Relaxed structures: Hf2ZrSe6

Biaxial strain was applied to a sheet of Hf2ZrSe6 in its plane. Positive strain is tensile. Only the atoms relaxed in the strained cells.

A sheet of Hf2ZrSe6, -3% biaxial strain in its plane, relaxed in PBEsol (VASP):
9
Lattice="-6.2466 0 0 3.1233 -5.4097 0 0 0 16.0588" pbc="T T F"
Se 1.05 -5.395 6.398
Se -2.074 -3.621 6.398
Se 1.024 -1.803 6.398
Hf 0 -3.606 8.029
Zr -3.123 -1.803 8.029
Hf 0 0 8.029
Se -1.05 -5.395 9.661
Se 2.074 -3.621 9.661
Se -1.024 -1.803 9.661

A sheet of Hf2ZrSe6, -1.5% biaxial strain in its plane, relaxed in PBEsol (VASP):
9
Lattice="-6.3432 0 0 3.1716 -5.4934 0 0 0 16.0588" pbc="T T F"
Se 1.066 -5.479 6.431
Se -2.106 -3.677 6.431
Se 1.04 -1.831 6.431
Hf 0 -3.662 8.029
Zr -3.172 -1.831 8.029
Hf 0 0 8.029
Se -1.066 -5.479 9.628
Se 2.106 -3.677 9.628
Se -1.04 -1.831 9.628

A sheet of Hf2ZrSe6, +1.5% biaxial strain in its plane, relaxed in PBEsol (VASP):
9
Lattice="-6.5364 0 0 3.2682 -5.6607 0 0 0 16.0588" pbc="T T F"
Se 1.099 -5.645 6.481
Se -2.17 -3.79 6.481
Se 1.071 -1.887 6.481
Hf 0 -3.774 8.029
Zr -3.268 -1.887 8.029
Hf 0 0 8.029
Se -1.099 -5.645 9.578
Se 2.17 -3.79 9.578
Se -1.071 -1.887 9.578

A sheet of Hf2ZrSe6, +3% biaxial strain in its plane, relaxed in PBEsol (VASP):
9
Lattice="-6.633 0 0 3.3165 -5.7444 0 0 0 16.0588" pbc="T T F"
Se 1.115 -5.728 6.507
Se -2.201 -3.846 6.507
Se 1.086 -1.915 6.507
Hf 0 -3.83 8.029
Zr -3.317 -1.915 8.029
Hf 0 0 8.029
Se -1.115 -5.728 9.552
Se 2.201 -3.846 9.552
Se -1.086 -1.915 9.552
